Relaxed structures: InP

In InP, one In atom in 24 was replaced by Al, Ru or Hg. All runs used one cell of 48 atoms, in which the atoms and the lattice relaxed.

Al substituting for In in InP (P63mc), 1 in 24, relaxed in r2SCAN:
{"group": "R3", "cell": {"a": 14.392, "c": 20.471}, "sites": [["Al", "3a", 0, 0, 0.1667], ["In", "3a", 0, 0, 0.5001], ["In", "3a", 0, 0, 0.8325], ["In", "9b", 0, 0.8348, 0.3318], ["In", "9b", 0.0001, 0.5008, 0.1666], ["In", "9b", 0.0002, 0.833, 0.6666], ["In", "9b", 0.0003, 0.3336, 0.3332], ["In", "9b", 0.0028, 0.5012, 0.8326], ["In", "9b", 0.1651, 0.1649, 0.0018], ["In", "9b", 0.168, 0.3362, 0.8339], ["P", "3a", 0, 0, 0.2845], ["P", "3a", 0, 0, 0.625], ["P", "3a", 0, 0, 0.9572], ["P", "9b", 0, 0.5001, 0.9576], ["P", "9b", 0.0006, 0.3337, 0.4581], ["P", "9b", 0.0009, 0.5008, 0.6256], ["P", "9b", 0.0016, 0.8329, 0.7915], ["P", "9b", 0.157, 0.1568, 0.1274], ["P", "9b", 0.1666, 0.8324, 0.6251], ["P", "9b", 0.1669, 0.6679, 0.1239]]}

Al substituting for In in InP (P63mc), 1 in 24, relaxed in PBEsol:
{"group": "R3", "cell": {"a": 14.324, "c": 20.368}, "sites": [["Al", "3a", 0, 0, 0.5], ["In", "3a", 0, 0, 0.1658], ["In", "3a", 0, 0, 0.8334], ["In", "9b", 0.0001, 0.8349, 0.6652], ["In", "9b", 0.0001, 0.5008, 0.4999], ["In", "9b", 0.0002, 0.833, 0.9999], ["In", "9b", 0.0003, 0.3336, 0.6665], ["In", "9b", 0.0027, 0.5012, 0.1659], ["In", "9b", 0.1652, 0.165, 0.3351], ["In", "9b", 0.168, 0.3362, 0.1673], ["P", "3a", 0, 0, 0.2906], ["P", "3a", 0, 0, 0.618], ["P", "3a", 0, 0, 0.9584], ["P", "9b", 0, 0.5001, 0.2909], ["P", "9b", 0.0006, 0.3337, 0.7914], ["P", "9b", 0.0009, 0.5008, 0.959], ["P", "9b", 0.0016, 0.8329, 0.1248], ["P", "9b", 0.1574, 0.1571, 0.4607], ["P", "9b", 0.1666, 0.8324, 0.9584], ["P", "9b", 0.167, 0.6679, 0.4572]]}

Ru substituting for In in InP (P63mc), 1 in 24, relaxed in r2SCAN:
{"group": "R3", "cell": {"a": 14.355, "c": 20.518}, "sites": [["In", "3a", 0, 0, 0.1647], ["In", "3a", 0, 0, 0.834], ["In", "9b", 0, 0.8323, 0.9997], ["In", "9b", 0.0001, 0.5008, 0.5002], ["In", "9b", 0.0002, 0.3338, 0.3331], ["In", "9b", 0.0062, 0.5027, 0.1661], ["In", "9b", 0.1642, 0.1642, 0.335], ["In", "9b", 0.1643, 0.1641, 0.666], ["In", "9b", 0.1693, 0.3389, 0.1672], ["P", "3a", 0, 0, 0.2889], ["P", "3a", 0, 0, 0.6154], ["P", "3a", 0, 0, 0.9586], ["P", "9b", 0.0005, 0.5009, 0.9588], ["P", "9b", 0.0008, 0.3338, 0.7912], ["P", "9b", 0.001, 0.5007, 0.2908], ["P", "9b", 0.0026, 0.8321, 0.1243], ["P", "9b", 0.1473, 0.1469, 0.4612], ["P", "9b", 0.1667, 0.6693, 0.4577], ["P", "9b", 0.167, 0.8324, 0.9584], ["Ru", "3a", 0, 0, 0.502]]}

Ru substituting for In in InP (P63mc), 1 in 24, relaxed in PBEsol:
{"group": "R3", "cell": {"a": 14.291, "c": 20.388}, "sites": [["In", "3a", 0, 0, 0.1651], ["In", "3a", 0, 0, 0.8341], ["In", "9b", 0.0002, 0.3339, 0.3331], ["In", "9b", 0.0002, 0.5007, 0.5002], ["In", "9b", 0.0057, 0.5028, 0.1657], ["In", "9b", 0.1635, 0.1634, 0.6654], ["In", "9b", 0.1645, 0.1643, 0.3356], ["In", "9b", 0.1657, 0.6667, 0.6665], ["In", "9b", 0.1691, 0.8306, 0.1674], ["P", "3a", 0, 0, 0.2895], ["P", "3a", 0, 0, 0.6131], ["P", "3a", 0, 0, 0.9587], ["P", "9b", 0, 0.3328, 0.1246], ["P", "9b", 0.0005, 0.501, 0.9591], ["P", "9b", 0.0009, 0.5007, 0.2906], ["P", "9b", 0.0022, 0.8321, 0.1245], ["P", "9b", 0.1476, 0.1471, 0.462], ["P", "9b", 0.1669, 0.6689, 0.4574], ["P", "9b", 0.167, 0.8324, 0.9585], ["Ru", "3a", 0, 0, 0.5008]]}

Hg substituting for In in InP (P63mc), 1 in 24, relaxed in r2SCAN:
{"group": "R3", "cell": {"a": 14.428, "c": 20.54}, "sites": [["Hg", "3a", 0, 0, 0.5013], ["In", "3a", 0, 0, 0.1672], ["In", "3a", 0, 0, 0.8333], ["In", "9b", 0.0003, 0.833, 0.3341], ["In", "9b", 0.0005, 0.3336, 0.3331], ["In", "9b", 0.0016, 0.5018, 0.1663], ["In", "9b", 0.1654, 0.1652, 0.667], ["In", "9b", 0.1662, 0.3334, 0.8332], ["In", "9b", 0.1662, 0.8316, 0.1659], ["In", "9b", 0.1665, 0.6668, 0.6665], ["P", "3a", 0, 0, 0.2917], ["P", "3a", 0, 0, 0.625], ["P", "3a", 0, 0, 0.9581], ["P", "9b", 0, 0.834, 0.4578], ["P", "9b", 0.0001, 0.3328, 0.458], ["P", "9b", 0.0001, 0.8333, 0.7919], ["P", "9b", 0.0006, 0.5005, 0.2913], ["P", "9b", 0.1665, 0.1662, 0.1247], ["P", "9b", 0.1665, 0.3334, 0.9579], ["P", "9b", 0.1666, 0.8328, 0.2909]]}

Hg substituting for In in InP (P63mc), 1 in 24, relaxed in PBEsol:
{"group": "R3", "cell": {"a": 14.354, "c": 20.43}, "sites": [["Hg", "3a", 0, 0, 0.5011], ["In", "3a", 0, 0, 0.1672], ["In", "3a", 0, 0, 0.8334], ["In", "9b", 0.0004, 0.8329, 0.3341], ["In", "9b", 0.0006, 0.3336, 0.3331], ["In", "9b", 0.0017, 0.5019, 0.1663], ["In", "9b", 0.1652, 0.165, 0.667], ["In", "9b", 0.1661, 0.3334, 0.8332], ["In", "9b", 0.1661, 0.8314, 0.1659], ["In", "9b", 0.1665, 0.6669, 0.6665], ["P", "3a", 0, 0, 0.2918], ["P", "3a", 0, 0, 0.6244], ["P", "3a", 0, 0, 0.9582], ["P", "9b", 0, 0.3327, 0.458], ["P", "9b", 0.0001, 0.8332, 0.7919], ["P", "9b", 0.0001, 0.8348, 0.458], ["P", "9b", 0.0007, 0.5006, 0.2913], ["P", "9b", 0.1665, 0.1662, 0.1247], ["P", "9b", 0.1665, 0.8327, 0.2909], ["P", "9b", 0.1666, 0.3335, 0.958]]}
